Relaxed structures: Mn2CoSn

Hydrostatic pressure was applied to Mn2CoSn. The atoms and the lattice relaxed at each pressure.

Mn2CoSn (F-43m), spin-polarized, unstable to distortion according to a learned potential, relaxed in r2SCAN (VASP):
{"group": "F-43m", "cell": {"a": 6.208}, "sites": [["Co", "4b", 0, 0, 0.5], ["Mn", "4a", 0, 0, 0], ["Mn", "4c", 0.25, 0.25, 0.25], ["Sn", "4d", 0.25, 0.25, 0.75]]}

Mn2CoSn (F-43m), spin-polarized, unstable to distortion according to a learned potential, relaxed in LDA (VASP):
{"group": "F-43m", "cell": {"a": 5.842}, "sites": [["Co", "4b", 0, 0, 0.5], ["Mn", "4a", 0, 0, 0], ["Mn", "4c", 0.25, 0.25, 0.25], ["Sn", "4d", 0.25, 0.25, 0.75]]}

Mn2CoSn (F-43m), spin-polarized, unstable to distortion according to a learned potential, relaxed in OFR2 (VASP):
{"group": "F-43m", "cell": {"a": 6.056}, "sites": [["Co", "4b", 0, 0, 0.5], ["Mn", "4a", 0, 0, 0], ["Mn", "4c", 0.25, 0.25, 0.25], ["Sn", "4d", 0.25, 0.25, 0.75]]}

Mn2CoSn (F-43m), at 10 GPa, spin-polarized, relaxed in r2SCAN (VASP):
{"group": "F-43m", "cell": {"a": 6.066}, "sites": [["Co", "4b", 0, 0, 0.5], ["Mn", "4a", 0, 0, 0], ["Mn", "4c", 0.25, 0.25, 0.25], ["Sn", "4d", 0.25, 0.25, 0.75]]}

Mn2CoSn (F-43m), at 10 GPa, spin-polarized, relaxed in PBEsol (GPAW) (doubtful):
{"group": "F-43m", "cell": {"a": 5.825}, "sites": [["Co", "4b", 0, 0, 0.5], ["Mn", "4a", 0, 0, 0], ["Mn", "4c", 0.25, 0.25, 0.25], ["Sn", "4d", 0.25, 0.25, 0.75]]}

Mn2CoSn (F-43m), at 15 GPa, spin-polarized, relaxed in r2SCAN (VASP):
{"group": "F-43m", "cell": {"a": 6.007}, "sites": [["Co", "4b", 0, 0, 0.5], ["Mn", "4a", 0, 0, 0], ["Mn", "4c", 0.25, 0.25, 0.25], ["Sn", "4d", 0.25, 0.25, 0.75]]}

Mn2CoSn (F-43m), at 15 GPa, spin-polarized, relaxed in PBEsol (GPAW):
{"group": "F-43m", "cell": {"a": 5.785}, "sites": [["Co", "4b", 0, 0, 0.5], ["Mn", "4a", 0, 0, 0], ["Mn", "4d", 0.25, 0.25, 0.75], ["Sn", "4c", 0.25, 0.25, 0.25]]}

Mn2CoSn (F-43m), at 15 GPa, spin-polarized, relaxed in LDA (VASP):
{"group": "F-43m", "cell": {"a": 5.723}, "sites": [["Co", "4b", 0, 0, 0.5], ["Mn", "4a", 0, 0, 0], ["Mn", "4d", 0.25, 0.25, 0.75], ["Sn", "4c", 0.25, 0.25, 0.25]]}

Mn2CoSn (F-43m), at 15 GPa, spin-polarized, relaxed in OFR2 (VASP) (doubtful):
{"group": "F-43m", "cell": {"a": 5.804}, "sites": [["Co", "4b", 0, 0, 0.5], ["Mn", "4a", 0, 0, 0], ["Mn", "4d", 0.25, 0.25, 0.75], ["Sn", "4c", 0.25, 0.25, 0.25]]}

Mn2CoSn (F-43m), at 20 GPa, spin-polarized, relaxed in r2SCAN (VASP):
{"group": "F-43m", "cell": {"a": 5.945}, "sites": [["Co", "4b", 0, 0, 0.5], ["Mn", "4a", 0, 0, 0], ["Mn", "4c", 0.25, 0.25, 0.25], ["Sn", "4d", 0.25, 0.25, 0.75]]}

Mn2CoSn (F-43m), at 20 GPa, spin-polarized, relaxed in PBEsol (GPAW):
{"group": "F-43m", "cell": {"a": 5.749}, "sites": [["Co", "4b", 0, 0, 0.5], ["Mn", "4a", 0, 0, 0], ["Mn", "4d", 0.25, 0.25, 0.75], ["Sn", "4c", 0.25, 0.25, 0.25]]}

Mn2CoSn (F-43m), at 20 GPa, spin-polarized, relaxed in LDA (VASP):
{"group": "F-43m", "cell": {"a": 5.691}, "sites": [["Co", "4b", 0, 0, 0.5], ["Mn", "4a", 0, 0, 0], ["Mn", "4c", 0.25, 0.25, 0.25], ["Sn", "4d", 0.25, 0.25, 0.75]]}

Mn2CoSn (F-43m), at 20 GPa, spin-polarized, relaxed in OFR2 (VASP) (doubtful):
{"group": "F-43m", "cell": {"a": 5.76}, "sites": [["Co", "4b", 0, 0, 0.5], ["Mn", "4a", 0, 0, 0], ["Mn", "4d", 0.25, 0.25, 0.75], ["Sn", "4c", 0.25, 0.25, 0.25]]}
